Relaxed structures: VMo5

In VMo5, every V atom was replaced by Mn, Zr or Hf. Each began in the structure of VMo5, and the atoms and the lattice relaxed within its symmetry.

VMo5 (Cmmm), relaxed in r2SCAN:
{"group": "Cmmm", "cell": {"a": 4.419, "b": 9.374, "c": 4.409}, "sites": [["Mo", "2c", 0, 0.5, 0.5], ["Mo", "4i", 0, 0.3333, 0], ["Mo", "4j", 0, 0.1653, 0.5], ["V", "2a", 0, 0, 0]]}

VMo5 (Cmmm), relaxed in PBEsol:
{"group": "Cmmm", "cell": {"a": 4.391, "b": 9.312, "c": 4.378}, "sites": [["Mo", "2c", 0, 0.5, 0.5], ["Mo", "4i", 0, 0.3334, 0], ["Mo", "4j", 0, 0.1652, 0.5], ["V", "2a", 0, 0, 0]]}

VMo5 (Cmmm), relaxed in r2SCAN+rVV10:
{"group": "Cmmm", "cell": {"a": 4.408, "b": 9.352, "c": 4.399}, "sites": [["Mo", "2c", 0, 0.5, 0.5], ["Mo", "4i", 0, 0.3333, 0], ["Mo", "4j", 0, 0.1653, 0.5], ["V", "2a", 0, 0, 0]]}

VMo5 (Cmmm), relaxed in HSE06:
{"group": "Cmmm", "cell": {"a": 4.404, "b": 9.324, "c": 4.384}, "sites": [["Mo", "2c", 0, 0.5, 0.5], ["Mo", "4i", 0, 0.3335, 0], ["Mo", "4j", 0, 0.1655, 0.5], ["V", "2a", 0, 0, 0]]}

MnMo5 (Cmmm), spin-polarized, not the ground state, relaxed in PBEsol:
{"group": "Cmmm", "cell": {"a": 4.365, "b": 9.236, "c": 4.357}, "sites": [["Mn", "2a", 0, 0, 0], ["Mo", "2c", 0, 0.5, 0.5], ["Mo", "4i", 0, 0.334, 0], ["Mo", "4j", 0, 0.1652, 0.5]]}

MnMo5 (Cmmm), spin-polarized, not the ground state, relaxed in r2SCAN+rVV10:
{"group": "Cmmm", "cell": {"a": 4.44, "b": 9.327, "c": 4.397}, "sites": [["Mn", "2a", 0, 0, 0], ["Mo", "2c", 0, 0.5, 0.5], ["Mo", "4i", 0, 0.3303, 0], ["Mo", "4j", 0, 0.1676, 0.5]]}

MnMo5 (Cmmm), spin-polarized, not the ground state, relaxed in HSE06:
{"group": "Cmmm", "cell": {"a": 4.446, "b": 9.383, "c": 4.418}, "sites": [["Mn", "2a", 0, 0, 0], ["Mo", "2c", 0, 0.5, 0.5], ["Mo", "4i", 0, 0.3268, 0], ["Mo", "4j", 0, 0.1698, 0.5]]}

ZrMo5 (Cmmm), relaxed in PBEsol:
{"group": "Cmmm", "cell": {"a": 4.484, "b": 9.581, "c": 4.49}, "sites": [["Mo", "2c", 0, 0.5, 0.5], ["Mo", "4i", 0, 0.3283, 0], ["Mo", "4j", 0, 0.171, 0.5], ["Zr", "2a", 0, 0, 0]]}

ZrMo5 (Cmmm), relaxed in r2SCAN+rVV10:
{"group": "Cmmm", "cell": {"a": 4.504, "b": 9.639, "c": 4.511}, "sites": [["Mo", "2c", 0, 0.5, 0.5], ["Mo", "4i", 0, 0.3277, 0], ["Mo", "4j", 0, 0.1712, 0.5], ["Zr", "2a", 0, 0, 0]]}

ZrMo5 (Cmmm), relaxed in HSE06:
{"group": "Cmmm", "cell": {"a": 4.494, "b": 9.625, "c": 4.496}, "sites": [["Mo", "2c", 0, 0.5, 0.5], ["Mo", "4i", 0, 0.3272, 0], ["Mo", "4j", 0, 0.1715, 0.5], ["Zr", "2a", 0, 0, 0]]}

HfMo5 (Cmmm), relaxed in PBEsol:
{"group": "Cmmm", "cell": {"a": 4.475, "b": 9.565, "c": 4.482}, "sites": [["Hf", "2a", 0, 0, 0], ["Mo", "2c", 0, 0.5, 0.5], ["Mo", "4i", 0, 0.3281, 0], ["Mo", "4j", 0, 0.1708, 0.5]]}

HfMo5 (Cmmm), relaxed in r2SCAN+rVV10:
{"group": "Cmmm", "cell": {"a": 4.492, "b": 9.619, "c": 4.501}, "sites": [["Hf", "2a", 0, 0, 0], ["Mo", "2c", 0, 0.5, 0.5], ["Mo", "4i", 0, 0.3275, 0], ["Mo", "4j", 0, 0.1709, 0.5]]}

HfMo5 (Cmmm), relaxed in HSE06:
{"group": "Cmmm", "cell": {"a": 4.482, "b": 9.635, "c": 4.49}, "sites": [["Hf", "2a", 0, 0, 0], ["Mo", "2c", 0, 0.5, 0.5], ["Mo", "4i", 0, 0.3264, 0], ["Mo", "4j", 0, 0.1714, 0.5]]}

HfMo5 (Cmmm), held on the lattice of VMo5, relaxed in r2SCAN:
{"group": "Cmmm", "cell": {"a": 4.419, "b": 9.373, "c": 4.409}, "sites": [["Hf", "2a", 0, 0, 0], ["Mo", "2c", 0, 0.5, 0.5], ["Mo", "4i", 0, 0.3288, 0], ["Mo", "4j", 0, 0.1703, 0.5]]}

HfMo5 (Cmmm), held on the lattice of VMo5, relaxed in PBEsol:
{"group": "Cmmm", "cell": {"a": 4.391, "b": 9.312, "c": 4.378}, "sites": [["Hf", "2a", 0, 0, 0], ["Mo", "2c", 0, 0.5, 0.5], ["Mo", "4i", 0, 0.3293, 0], ["Mo", "4j", 0, 0.1702, 0.5]]}

HfMo5 (Cmmm), held on the lattice of VMo5, relaxed in r2SCAN+rVV10:
{"group": "Cmmm", "cell": {"a": 4.408, "b": 9.352, "c": 4.399}, "sites": [["Hf", "2a", 0, 0, 0], ["Mo", "2c", 0, 0.5, 0.5], ["Mo", "4i", 0, 0.3289, 0], ["Mo", "4j", 0, 0.1703, 0.5]]}

HfMo5 (Cmmm), held on the lattice of VMo5, relaxed in HSE06:
{"group": "Cmmm", "cell": {"a": 4.404, "b": 9.324, "c": 4.383}, "sites": [["Hf", "2a", 0, 0, 0], ["Mo", "2c", 0, 0.5, 0.5], ["Mo", "4i", 0, 0.3285, 0], ["Mo", "4j", 0, 0.1708, 0.5]]}
